Relaxed structures: Zn3SiO5

Biaxial strain was applied to Zn3SiO5 in the (001) plane. Positive strain is tensile. Indices refer to the conventional cell of the ordered crystal (P4/nmm). The atoms and the rest of the lattice relaxed, so that the only stress is the imposed one.

Zn3SiO5 (P4/nmm), -1% biaxial strain in the (001) plane, relaxed in PBE (VASP):
{"group": "P4/nmm", "origin": 2, "cell": {"a": 6.401, "c": 4.784}, "sites": [["O", "2c", 0.25, 0.25, 0.3554], ["O", "8i", 0.0507, 0.75, 0.2163], ["Si", "2a", 0.25, 0.75, 0], ["Zn", "2c", 0.25, 0.25, 0.9559], ["Zn", "4e", 0, 0, 0.5]]}

Zn3SiO5 (P4/nmm), -0.5% biaxial strain in the (001) plane, relaxed in PBE (VASP):
{"group": "P4/nmm", "origin": 2, "cell": {"a": 6.433, "c": 4.76}, "sites": [["O", "2c", 0.25, 0.25, 0.3555], ["O", "8i", 0.0509, 0.75, 0.2165], ["Si", "2a", 0.25, 0.75, 0], ["Zn", "2c", 0.25, 0.25, 0.9538], ["Zn", "4e", 0, 0, 0.5]]}

Zn3SiO5 (P4/nmm), +0.5% biaxial strain in the (001) plane, relaxed in PBE (VASP):
{"group": "P4/nmm", "origin": 2, "cell": {"a": 6.498, "c": 4.712}, "sites": [["O", "2c", 0.25, 0.25, 0.3559], ["O", "8i", 0.0515, 0.75, 0.217], ["Si", "2a", 0.25, 0.75, 0], ["Zn", "2c", 0.25, 0.25, 0.9498], ["Zn", "4e", 0, 0, 0.5]]}

Zn3SiO5 (P4/nmm), +1% biaxial strain in the (001) plane, relaxed in PBE (VASP):
{"group": "P4/nmm", "origin": 2, "cell": {"a": 6.53, "c": 4.688}, "sites": [["O", "2c", 0.25, 0.25, 0.3561], ["O", "8i", 0.0517, 0.75, 0.2173], ["Si", "2a", 0.25, 0.75, 0], ["Zn", "2c", 0.25, 0.25, 0.9477], ["Zn", "4e", 0, 0, 0.5]]}

Zn3SiO5 (P4/nmm), +1% biaxial strain in the (001) plane, other dimensions held, relaxed in PBE (VASP):
{"group": "P4/nmm", "origin": 2, "cell": {"a": 6.53, "c": 4.737}, "sites": [["O", "2c", 0.25, 0.25, 0.3551], ["O", "8i", 0.0518, 0.75, 0.2163], ["Si", "2a", 0.25, 0.75, 0], ["Zn", "2c", 0.25, 0.25, 0.9497], ["Zn", "4e", 0, 0, 0.5]]}
